Relaxed structures: Li2MnO3

One point defect at a time was put into Li2MnO3: Li vacancy (site 1 of 3); Mn-on-Li antisite (site 2 of 3); Li vacancy (site 3 of 3). The perfect cell has 36 atoms. Its lattice was held, and the atoms relaxed.

Li2MnO3 (C2/m), spin-polarized, relaxed in LDA (VASP):
{"group": "C2/m", "cell": {"a": 4.833, "b": 8.356, "c": 4.905, "beta": 109.42}, "sites": [["Li", "2b", 0, 0.5, 0], ["Li", "2c", 0, 0, 0.5], ["Li", "4h", 0, 0.3399, 0.5], ["Mn", "4g", 0, 0.1671, 0], ["O", "4i", 0.221, 0, 0.2292], ["O", "8j", 0.2457, 0.1781, 0.7738]]}

A neutral Li vacancy (site 1 of 3) in Li2MnO3 (C2/m), 36-atom cell, spin-polarized, relaxed in LDA (VASP):
{"group": "C2/m", "cell": {"a": 9.385, "b": 8.356, "c": 7.948, "beta": 115.96}, "sites": [["Li", "2c", 0, 0, 0.5], ["Li", "4h", 0, 0.3389, 0.5], ["Li", "4i", 0.1666, 0.5, 0.3333], ["Li", "4i", 0.1727, 0.5, 0.8376], ["Li", "8j", 0.1631, 0.1548, 0.838], ["Mn", "4g", 0, 0.3302, 0], ["Mn", "8j", 0.166, 0.1657, 0.3297], ["O", "4i", 0.02, 0, 0.2702], ["O", "4i", 0.1484, 0.5, 0.0697], ["O", "4i", 0.1829, 0.5, 0.598], ["O", "8j", 0.0058, 0.3203, 0.238], ["O", "8j", 0.164, 0.1842, 0.0978], ["O", "8j", 0.1745, 0.179, 0.5706]]}

A neutral Mn-on-Li antisite (site 2 of 3) in Li2MnO3 (C2/m), 36-atom cell, spin-polarized, relaxed in LDA (VASP):
36
Lattice="-0.7836 -4.178 -4.6264 -0.7836 4.178 -4.6264 6.4653 0 -4.6235" pbc="T T T"
Mn 4.082 0.006 -11.564
O 4.811 -1.424 -10.362
O 2.568 -0.032 -10.36
O 4.801 1.459 -10.329
Li 0.849 -0.014 -9.252
Mn 3.248 -1.41 -9.228
Mn 3.25 1.429 -9.198
O 4.146 -2.719 -8.172
O 1.693 -1.48 -8.195
O 3.964 -0.001 -8.185
O 1.688 1.474 -8.196
O -0.87 -0.032 -8.143
O 4.136 2.754 -8.138
Li 0.111 -1.365 -6.965
Li 0.108 1.366 -6.958
Li 2.373 -2.812 -6.92
Li 4.865 -1.293 -6.937
Li 2.459 -0.012 -6.925
Li 4.865 1.294 -6.937
Li 2.37 2.813 -6.913
O 0.794 -2.704 -5.682
O 3.197 -1.475 -5.665
O 0.928 0 -5.695
O 5.766 -0.001 -5.69
O 3.197 1.472 -5.668
O 0.789 2.698 -5.683
Mn -0.768 -2.749 -4.679
Li 4.028 0.005 -4.657
Mn 1.633 -1.387 -4.625
Li -0.762 0.005 -4.593
Mn 1.633 1.381 -4.625
Mn -0.766 2.768 -4.649
O 0.068 -1.475 -3.585
O 2.337 0 -3.556
O 0.068 1.472 -3.583
Li 0.807 -0.012 -2.326

A neutral Li vacancy (site 3 of 3) in Li2MnO3 (C2/m), 36-atom cell, spin-polarized, relaxed in LDA (VASP):
35
Lattice="-0.7836 -4.178 -4.6264 -0.7836 4.178 -4.6264 6.4653 0 -4.6235" pbc="T T T"
Li 4.118 0.043 -11.556
O 4.82 -1.493 -10.291
O 2.576 -0.006 -10.311
O 4.789 1.496 -10.289
Mn 3.265 -1.392 -9.251
Mn 3.265 1.4 -9.251
Li 0.842 0.023 -9.187
O 4.128 -2.688 -8.21
O 1.711 -1.493 -8.211
O -0.923 -0.036 -8.234
O 3.955 -0.006 -8.191
O 1.741 1.496 -8.212
O 4.141 2.679 -8.221
Li 4.905 -1.349 -6.957
Li 2.439 -2.84 -6.93
Li 0.033 -1.241 -6.939
Li 2.413 0.043 -6.946
Li 4.875 1.338 -6.945
Li 2.41 2.829 -6.918
O 0.768 -2.691 -5.656
O 3.174 -1.499 -5.654
O 5.779 -0.002 -5.698
O 3.186 1.49 -5.665
O 0.989 -0.036 -5.644
O 0.782 2.7 -5.642
Li -0.777 0.023 -4.692
Mn -0.769 2.759 -4.674
Mn -0.773 -2.794 -4.613
Mn 1.618 -1.419 -4.577
Li 4.049 -0.01 -4.624
Mn 1.622 1.384 -4.639
O 0.067 -1.478 -3.61
O 2.319 -0.002 -3.551
O 0.081 1.487 -3.596
Li 0.816 -0.052 -2.313
